Computed properties of Ga7NAs6 (R3m)

Ga7NAs6 was modelled from In7NAs6 (R3m; itself made from InAs by substitution) by replacing In by Ga.

How was it computed?
We optimised the atoms and lattice with plane-wave r2SCAN in VASP, keeping the symmetry. For comparison we relaxed it with PBEsol (VASP) and the machine-learned potential PET-OMat-S.

Computing times, on virtual CPUs of a shared Intel Xeon server
Method | k-points | One run
r2SCAN (VASP) | 7×7×7 | 3.3 min on 16 CPUs
PBEsol (VASP) | 7×7×7 | 4.1 min on 8 CPUs
HSE06 (VASP) | 4×4×4 | 47 min on 16 CPUs
PET-OMat-S | n/a | under 1 s on 1 CPU
One run is the wall time to compute the 14-atom cell from scratch, at fixed geometry with those k-points, plus any analysis of its bands, orbitals and charges, which differs between methods.

A machine-learned potential finds that this structure, once disturbed, distorts and gains at least 36 meV per atom.

Where are the atoms?
The crystal is trigonal (R3m). Its primitive cell in fractional coordinates:
a, b, c = 3.915, 3.915, 22.407 Å; α, β, γ = 95.01°, 95.01°, 60°
N 0.2864 0.2864 0.8591
As 0.9955 0.9955 0.9866
As 0.5758 0.5758 0.7274
As 0.8599 0.8599 0.5798
As 0.1438 0.1438 0.4315
As 0.4277 0.4277 0.2831
As 0.7116 0.7116 0.1348
Ga 0.3155 0.3155 0.9465
Ga 0.6124 0.6124 0.8373
Ga 0.8965 0.8965 0.6896
Ga 0.1804 0.1804 0.5413
Ga 0.4643 0.4643 0.3928
Ga 0.7481 0.7481 0.2444
Ga 0.0319 0.0319 0.0958

What does the calculation predict?
Property | r2SCAN | PBEsol | PET-OMat-S
Formation energy (eV/atom) | −0.329 | −0.207 | −0.216
Volume per atom (Å³) | 21.14 | 21.06 | 22.06
Bulk modulus (GPa) | n/a | n/a | 62

It has no band gap in r2SCAN.

What is known of its stability?
At 0 K, PET-OMat-S finds it unstable, with imaginary vibration in a supercell of 56 atoms (down to 95i cm⁻¹).